Computed properties of GeSn2S5Se (P3m1)

GeSn2S5Se was built from TiSn2S5Se (P3m1; itself made from SnS2 by substitution) by replacing Ti by Ge.

Method
We optimised the atoms and lattice with plane-wave r2SCAN+D3(BJ) in our DFT code, keeping the symmetry. For comparison we relaxed it with the hybrid HSE06+D3(BJ) (VASP) and rVV10 (our DFT code).

Computing times, on virtual CPUs of a shared AMD EPYC server
Method | k-points | One run
r2SCAN+D3(BJ) (our DFT code) | 9×9×2 | 79 s on 1 CPU
rVV10 (our DFT code) | 9×9×2 | 40 s on 1 CPU
r2SCAN (GPAW) | 9×9×2 | not given
mTASK (VASP) | 9×9×2 | not given
HSEsol (VASP) | 5×5×1 | not given
HSE06+D3(BJ) (VASP) | 4×4×1 | not given
One run is the wall time to compute the 9-atom cell from scratch, at fixed geometry with those k-points, plus any analysis of its bands, orbitals and charges, which differs between methods. Semilocal runs correct the energies, forces and stresses of HSE06+D3(BJ) (VASP) for a coarse k-mesh, and a single run's time leaves them out.

The formation energy's elemental references include the S8 molecule. HSE06+D3(BJ) (VASP): In tests on layered crystals, this functional made a layer's own lattice about 1% too small, and put the layers about 3% too close. The HSE06+D3(BJ) k-mesh is coarse, which can put its gap about 0.05 eV off.

Structure
data_GeSn2S5Se
_symmetry_space_group_name_H-M 'P3m1'
_symmetry_Int_Tables_number 156
_cell_length_a 3.608
_cell_length_b 3.608
_cell_length_c 17.934
_cell_angle_alpha 90
_cell_angle_beta 90
_cell_angle_gamma 120
loop_
_atom_site_label
_atom_site_fract_x
_atom_site_fract_y
_atom_site_fract_z
S1 0.6667 0.3333 0.0798
S2 0 0 0.2503
S3 0.6667 0.3333 0.4154
S4 0.6667 0.3333 0.7471
S5 0 0 0.9148
Ge1 0.3333 0.6667 0.6724
Se1 0 0 0.5902
Sn1 0.3333 0.6667 0.9972
Sn2 0.3333 0.6667 0.3327

Properties
Property | r2SCAN+D3(BJ) | HSE06+D3(BJ) | rVV10
Band gap (eV) | 0.68 | 1.19 | 0.32
Formation energy (eV/atom) | −0.471 | −0.481 | −0.378
Volume per atom (Å³) | 22.46 | 21.15 | 23.11
Bulk modulus (GPa) | n/a | n/a | 37

In r2SCAN+D3(BJ) the gap is indirect; the valence edge is mainly Se p and S p; the conduction edge is mainly Ge s, S p and Se p. mBJ in the program VASP has no result, as it failed a test of convergence.

Stability
At 0 K, r2SCAN+D3(BJ) finds no imaginary vibration at the zone centre.